Magnetic moments of Cs2Ni3CrF12 (R-3m)

The starting structure is that of Cs2Cu3SnF12 (R-3m), with Sn replaced by Cr, and Cu replaced by Ni.

Method
VASP relaxed the atoms and the lattice in PBE+U, with PBE PAW potentials (F, Cr_pv, Ni_pv, Cs_sv), a 520 eV cutoff, Gaussian smearing of 0.05 eV, U = 3.7 eV on Cr d, U = 6.2 eV on Ni d and 4×4×4 k-points along the computed cell's own vectors. r2SCAN was run once at that geometry, with no U, from the same starting spins. Its potential for Cr has the 3p shell in the core. The spins are collinear and spin–orbit coupling is left out, so no moment has an orbital part. An atom's moment is the part within a sphere round it, so the atoms' moments needn't add up to the cell's. In a test, such moments on V to Ni lay typically 0.2 to 0.4 μB from measured ordered moments. In a test, a search of spin orders like the one below ended with antiparallel spins for three in four known antiferromagnets, and with parallel ones for seven in eight ferromagnets.

Computing times, on virtual CPUs of a shared Intel Xeon server
Method | k-points | Work | Runs | Total CPU time
PBE+U (VASP) | 4×4×4 | 1 cell of 18 atoms, relaxed | 14 | 52 h
r2SCAN (VASP) | 4×4×4 | 1 cell of 18 atoms, fixed geometry | 1 | 5.7 h
A total includes any relaxation, mostly from another method's geometry, and further runs for band edges, spin states, other properties or references, whose cells and meshes can differ.

In a metal, r2SCAN tends to overstate moments. The PBE+U formation energy is against the pure elements, each relaxed by the same method but with no U on Cr or Ni. It includes the fitted corrections of Wang et al. (2021) that the Materials Project uses: −0.462 eV for each F, −1.999 eV for each Cr and −2.541 eV for each Ni. In a test on known compounds, such values lay typically 0.05 eV per atom from measured enthalpies, and over 0.18 in one case of ten. It doesn't show whether the crystal is stable against other compounds.

Results
Property | Method and value
Net spin moment of the 18-atom cell | PBE+U gives 8.00 μB, r2SCAN gives 8.00 μB
Formation energy | PBE+U gives −2.640 eV/atom
Volume | PBE+U gives 15.59 Å³ per atom

In PBE+U the state given has parallel spins, and no gap or one of under 0.1 eV. Its spins started with sizes of 4 μB on Cr and 1 μB on Ni. The crystal was first relaxed from a start with parallel spins, and two other patterns of signs were then tried at that geometry. The first state is the one given. The nearest other had antiparallel spins that don't cancel, with a net moment of 2.22 μB for this cell, and lay 11 meV per atom of Cr or Ni above it. An order that wasn't tried may lie lower. The relaxation kept the symmetry of the atoms and their starting spins. Any distortions of under 0.02 Å were then averaged out.

Structure
The crystal is trigonal, R-3m (No. 166, hexagonal axes), with a = 7.284 Å, c = 18.322 Å. These and the sites are of the conventional cell, and the computed one has 18 atoms.

Element | Site | Position | Spin moment in PBE+U (μB) | Spin moment in r2SCAN (μB)
F | 18h | 0.4079, 0.2039, 0.0228 | −0.03 | 0.02
F | 18h | 0.0782, 0.5391, 0.1080 | 0.01 | 0.04
Cr | 3b | 0, 0, 1/2 | 2.85 | 2.83
Ni | 9e | 0, 1/2, 0 | 1.71 | 1.55
Cs | 6c | 0, 0, 0.1222 | 0.00 | 0.00